Relaxed structures: CsSnI3

Superlattices of CsSnI3 and KSnI3 were built with (001) interfaces. Each has n planes of Cs and then n of K, and n was varied. Indices refer to the conventional cell of the ordered crystal (Pm-3m). Each stands free: its atoms and lattice relaxed, so the two kinds of layer share one in-plane lattice. The two pure crystals are given unstrained, in the same structure.

CsKSn2I6 (P4/mmm), 1 + 1 superlattice, unstable to distortion according to a learned potential, relaxed in PBE (VASP):
{"group": "P4/mmm", "cell": {"a": 6.284, "c": 12.569}, "sites": [["Cs", "1d", 0.5, 0.5, 0.5], ["I", "1a", 0, 0, 0], ["I", "1b", 0, 0, 0.5], ["I", "4i", 0, 0.5, 0.2427], ["K", "1c", 0.5, 0.5, 0], ["Sn", "2g", 0, 0, 0.2487]]}

CsKSn2I6 (P4/mmm), 2 + 2 superlattice, unstable to distortion according to a learned potential, relaxed in PBE (VASP):
{"group": "P4/mmm", "cell": {"a": 6.285, "c": 25.145}, "sites": [["Cs", "2h", 0.5, 0.5, 0.3746], ["I", "2e", 0, 0.5, 0.5], ["I", "2f", 0, 0.5, 0], ["I", "2g", 0, 0, 0.1245], ["I", "2g", 0, 0, 0.3744], ["I", "4i", 0, 0.5, 0.2444], ["K", "2h", 0.5, 0.5, 0.126], ["Sn", "1a", 0, 0, 0], ["Sn", "1b", 0, 0, 0.5], ["Sn", "2g", 0, 0, 0.2484]]}

KSnI3 (Pm-3m), unstable to distortion according to a learned potential, relaxed in PBE (VASP):
{"group": "Pm-3m", "cell": {"a": 6.267}, "sites": [["I", "3d", 0, 0, 0.5], ["K", "1b", 0.5, 0.5, 0.5], ["Sn", "1a", 0, 0, 0]]}
